Computed properties of CsRbIn2Te4 (C2)

This crystal was derived from CsRbGa2Te4 (C2; itself made from CsGaS2 by substitution) by replacing Ga by In.

PBEsol: plane-wave DFT (our DFT code), gave the structure
PBE0: hybrid DFT (VASP), at the PBEsol geometry
PET-OMat-S: machine-learned potential, relaxed for itself
r2SCAN: meta-GGA DFT (VASP), at the PBEsol geometry

Computing times, on virtual CPUs of a shared Intel Xeon (Granite Rapids) server
Method | k-points | One run
PBEsol (our DFT code) | 4×4×4 | 2.5 min on 1 CPU
r2SCAN (VASP) | 4×4×4 | not given
PBE0 (VASP) | 2×2×3 | not given
PET-OMat-S | n/a | under 1 s on 1 CPU
One run is the wall time to compute the 8-atom cell from scratch, at fixed geometry with those k-points, plus any analysis of its bands, orbitals and charges, which differs between methods.

Spin-orbit coupling is left out of the properties listed below, though the crystal holds Te. In PBEsol, the valence edge lies off the points of symmetry and was only roughly located, which at times puts the hole mass 10% or more off.

The crystal is monoclinic (C2). Its primitive cell in extended XYZ format, in Å:
8
Lattice="4.4662 -6.0028 -0.293 4.4662 6.0028 -0.293 -3.184 0 6.382" pbc="T T T"
In 2.874 5.938 2.898
In 4.466 -5.938 -0.293
Rb 2.874 -1.495 2.898
Te 6.771 -1.522 0.268
Te -1.023 -1.522 5.528
Te 5.175 1.521 3.46
Te 0.573 1.521 2.336
Cs 4.466 1.496 -0.293

Cs has 6 Te at 3.78 to 3.84 Å; Rb has 6 Te at 3.79 to 3.83 Å; In has 4 Te at 2.81 to 2.82 Å.

Band gap (eV): PBEsol gives 1.49, PBE0 gives 2.94, r2SCAN gives 1.83
Formation energy (eV/atom): PBEsol gives −0.662, PET-OMat-S gives −0.729
Volume per atom (Å³): PBEsol gives 41.38, PET-OMat-S gives 46.18
Bulk modulus (GPa): PET-OMat-S gives 9
Harmonic-mean electron mass (m_e): PBEsol gives 0.845
Harmonic-mean hole mass (m_e): PBEsol gives 1.21
Mean electronic permittivity: PBEsol gives 6.24
Highest TO phonon at Γ (cm⁻¹): PBEsol gives 186, PET-OMat-S gives 182

In PBEsol the gap is indirect; the valence edge is mainly Te p; the conduction edge is mainly Te p and In s.

At 0 K, PBEsol finds a vibration that is very soft or unstable.